Relaxed structures: Na2MgPb

In Na2MgPb, a fraction x of the Mg atoms was replaced by In. Every composition used one cell of 16 atoms with 4 of these sites, and the atoms and the lattice relaxed.

Na2MgPb (P63/mmc), relaxed in PBE:
{"group": "P6_3/mmc", "cell": {"a": 5.157, "c": 10.236}, "sites": [["Mg", "2b", 0, 0, 0.25], ["Na", "4f", "1/3", "2/3", 0.0797], ["Pb", "2d", "1/3", "2/3", 0.75]]}

Na4MgInPb2 (P-6m2), relaxed in PBE:
{"group": "P-6m2", "cell": {"a": 5.266, "c": 10.195}, "sites": [["In", "1a", 0, 0, 0], ["Mg", "1b", 0, 0, 0.5], ["Na", "2h", "1/3", "2/3", 0.175], ["Na", "2i", "2/3", "1/3", 0.3335], ["Pb", "1d", "1/3", "2/3", 0.5], ["Pb", "1e", "2/3", "1/3", 0]]}

Na2InPb (P63/mmc), relaxed in PBE:
{"group": "P6_3/mmc", "cell": {"a": 5.373, "c": 10.087}, "sites": [["In", "2b", 0, 0, 0.25], ["Na", "4f", "1/3", "2/3", 0.0799], ["Pb", "2d", "1/3", "2/3", 0.75]]}
